Monoclinic SnMoSeS3 from first principles

This crystal was derived from SnMoSe4 (P21/m; itself made from MoTe2 by substitution) by replacing 75% of the Se by S in an ordered pattern.

VASP relaxed the cell in PBE+D3(BJ), with PBE PAW potentials (S, Se, Mo_sv, Sn_d), a 450 eV cutoff, Gaussian smearing of 0.1 eV. That geometry also served for r2SCAN+rVV10 (VASP).

Computing times, on virtual CPUs of a shared server
Method | k-points | One run
PBE+D3(BJ) (VASP) | 5×8×3 | 3.2 min on 2 CPUs
r2SCAN+rVV10 (VASP) | 5×8×3 | 5 min on 6 CPUs
One run is the wall time to compute the 12-atom cell from scratch, at fixed geometry with those k-points, plus any analysis of its bands, orbitals and charges, which differs between methods.

A machine-learned potential finds that this structure, once disturbed, distorts and gains at least 8 meV per atom. The density of states is a broadened average over interpolated bands, and can be 20% or more from the value at the Fermi level itself. The formation energy's elemental references include the S8 molecule.

The crystal is monoclinic (Pm). Its primitive cell in extended XYZ format, in Å:
12
Lattice="0 6.1017 0.0406 3.4689 0 0 0 -2.0062 -11.6677" pbc="T T T"
S 2.602 0.481 -10.486
S 0.867 3.472 -9.981
S 2.602 0.499 -1.572
S 0.867 1.594 -7.317
S 2.602 2.603 -4.24
S 0.867 -0.48 -4.259
Se 0.867 3.517 -1.307
Se 2.602 4.682 -7.479
Mo 2.602 2.885 -11.537
Mo 0.867 1.123 -0.013
Sn 0.867 3.617 -5.793
Sn 2.602 0.579 -5.777

Method | Formation energy (eV/atom) | Volume per atom (Å³) | Density of states within 0.4 eV of E_F (states/eV per atom)
PBE+D3(BJ) | −0.521 | 20.56 | 0.29
r2SCAN+rVV10 | n/a | n/a | 0.24

It has no band gap in PBE+D3(BJ), and the states at the Fermi level are mainly Mo d and S p.